Trigonal AuCoS2 from first principles

The starting structure is a calculated one from the Open Quantum Materials Database.

How was it computed?
We optimised the atoms and lattice with plane-wave PBEsol in GPAW, keeping the symmetry. We then ran the hybrid HSE06 (VASP) and PBEsol+SOC (VASP) on the result. For comparison we relaxed it with the machine-learned potential SevenNet-0.

Computing times, on virtual CPUs of a shared Intel Xeon server
Method | k-points | One run
PBEsol (GPAW) | 9×9×9 | 2.9 min on 2 CPUs
PBEsol+SOC (VASP) | 9×9×9 | not given
r2SCAN (GPAW) | 9×9×9 | 4.1 min on 8 CPUs
mTASK (VASP) | 9×9×9 | not given
HSE12s (VASP) | 5×5×5 | not given
HSE06 (VASP) | 5×5×5 | not given
HSE06 (Quantum ESPRESSO) | 5×5×5 | not given
SevenNet-0 | n/a | under 1 s on 1 CPU
PBEsol+DMFT (w2dynamics) | 12×12×12 | not given
One run is the wall time to compute the 4-atom cell from scratch, at fixed geometry with those k-points, plus any analysis of its bands, orbitals and charges, which differs between methods. DMFT's k-points and times are for primitive cells, which can have fewer atoms, and one run covers its bands and all the iterations of its loop.

The properties listed below are for a state with no moment on Co. The formation energy's elemental references include the S8 molecule.

Where are the atoms?
The crystal is trigonal (R-3m). Its primitive cell in POSCAR format:
AuCoS2
1.0
-3.3176 0 0
1.6588 -2.8731 0
1.6588 0.9577 6.883
S Co Au
2 1 1
Direct
0.7747 0.3874 0.1621
0.2253 0.6126 0.8379
0 0 0
0 0.5 0.5

Co has 6 S at 2.22 Å.

What is known of its stability?
At 0 K, PBEsol finds no imaginary vibration at the zone centre.

What does the calculation predict?
Band gap (eV): PBEsol gives 0.18, HSE06 gives 1.33, PBEsol+SOC gives 0.07
Formation energy (eV/atom): PBEsol gives −0.415, SevenNet-0 gives −0.306
Volume per atom (Å³): PBEsol gives 16.40, SevenNet-0 gives 17.66
Bulk modulus (GPa): SevenNet-0 gives 102
Shear modulus (GPa): SevenNet-0 gives 20
Debye temperature from elasticity (K): SevenNet-0 gives 209
Highest TO phonon at Γ (cm⁻¹): PBEsol gives 439, SevenNet-0 gives 377

Dynamical mean-field theory (PBEsol+DMFT in w2dynamics; U = 7.3 eV and J = 0.88 eV on Co d; a static U of 3 eV on S p) describes the paramagnet at 600 K. Such results depend on U and J, and a gap is typically 0.6 eV off. The paramagnet is an insulator, whose states are 30% Co d just below the gap and 49% just above. It has a gap of about 0.3 eV and no large unscreened d moment.